Crystal record: SnPbCd8Se2Te8 (Cmmm)

SnPbCd8Se2Te8 was built from SnGe4SeTe4 (I4/mmm; itself made from GeTe by substitution) by replacing Ge by Cd, then replacing 50% of the Sn by Pb in an ordered pattern.

How was it computed?
PBEsol: plane-wave DFT (VASP), gave the structure
PET-MAD-S 1.6: machine-learned potential, relaxed for itself
r2SCAN: meta-GGA DFT (VASP), relaxed for itself

Computing times, on virtual CPUs of a shared AMD EPYC server
Method | k-points | One run
PBEsol (VASP) | 6×5×5 | 3.6 min on 12 CPUs
r2SCAN (VASP) | 6×5×5 | 3.9 min on 16 CPUs
r2SCAN-L (VASP) | 6×5×5 | 3.6 min on 12 CPUs
PET-MAD-S 1.6 | n/a | under 1 s on 1 CPU
One run is the wall time to compute the 20-atom cell from scratch, at fixed geometry with those k-points, plus any analysis of its bands, orbitals and charges, which differs between methods.

The density of states is a broadened average over interpolated bands, and can be 20% or more from the value at the Fermi level itself.

Where are the atoms?
The crystal is orthorhombic (Cmmm). Its primitive cell in POSCAR format:
SnPbCd8Se2Te8
1.0
-4.2365 4.2365 0
-4.2397 -4.2397 0
-2.1199 -2.1199 15.0473
Cd Se Pb Sn Te
8 2 1 1 8
Direct
0.5 0.5965 0.807
0 0.0963 0.8073
0 0.7032 0.5937
0.5 0.2022 0.5956
0.5 0.7978 0.4044
0 0.2968 0.4063
0 0.9037 0.1927
0.5 0.4035 0.193
0 0 0
0.5 0.5 0
0 0.5 0
0.5 0 0
0.5 0.699 0.6021
0 0.1983 0.6033
0 0.8017 0.3967
0.5 0.301 0.3979
0.5 0.8992 0.2016
0 0.3964 0.2073
0 0.6036 0.7927
0.5 0.1008 0.7984

What does the calculation predict?
Formation energy (eV/atom): PBEsol gives −0.305, PET-MAD-S 1.6 gives −0.447, r2SCAN gives −0.427
Volume per atom (Å³): PBEsol gives 27.03, PET-MAD-S 1.6 gives 28.18, r2SCAN gives 28.11
Bulk modulus (GPa): PET-MAD-S 1.6 gives 49
Density of states within 0.4 eV of E_F (states/eV per atom): PBEsol gives 0.32, r2SCAN gives 0.26

It has no band gap in PBEsol.

What is known of its stability?
At 0 K, PET-MAD-S 1.6 finds it unstable, with imaginary vibration at the zone centre (down to 73i cm⁻¹).